Lu2Sc4Bi3Te3 (C2/m)

Lu2Sc4Bi3Te3 was built from Sc2BiTe (R-3m) by replacing 33.3% of the Sc by Lu in an ordered pattern.

Method
r2SCAN: meta-GGA DFT, gave the structure
HSE06: hybrid DFT, relaxed for itself
PBEsol: plane-wave DFT, relaxed for itself
PET-OMAD-S: machine-learned potential, relaxed for itself

Computing times, on virtual CPUs of a shared AMD EPYC server
Method | k-points | One run
r2SCAN | 6×6×5 | 88 s on 2 CPUs
PBEsol | 6×6×5 | 2 min on 1 CPU
HSE06 | 6×6×5 | 80 s on 16 CPUs
PET-OMAD-S | n/a | under 1 s on 1 CPU
One run is the wall time to compute the 12-atom cell from scratch, at fixed geometry with those k-points, plus any analysis of its bands, orbitals and charges, which differs between methods.

HSE06 tends to make a metal's bands too wide and its moments too large, so a GGA is often nearer to measurement. The density of states is a broadened average over interpolated bands, and can be 20% or more from the value at the Fermi level itself.

Properties
Method | Formation energy (eV/atom) | Volume per atom (Å³) | Bulk modulus (GPa) | Density of states within 0.4 eV of E_F (states/eV per atom)
r2SCAN | −1.094 | 27.16 | n/a | 0.55
HSE06 | −1.082 | 26.96 | n/a | 0.44
PBEsol | −0.957 | 26.14 | n/a | 0.53
PET-OMAD-S | −0.927 | 26.30 | 60 | n/a

It has no band gap in r2SCAN, and the states at the Fermi level are mainly Sc d. It has none in HSE06 either.

Stability
At 0 K, r2SCAN finds no imaginary vibration at the zone centre, though PET-OMAD-S finds a vibration that is very soft or unstable.

Structure
{"space_group": "C2/m (No. 12)", "abc_angstrom": [7.373, 12.753, 7.359], "angles": [90, 109.58, 90], "sites": [["Lu", "4i", 0.747, 0, 0.2467], ["Sc", "8j", 0.2504, 0.1639, 0.2468], ["Te", "4h", 0, 0.1699, 0.5], ["Te", "2d", 0, 0.5, 0.5], ["Bi", "2a", 0, 0, 0], ["Bi", "4g", 0, 0.3279, 0]]}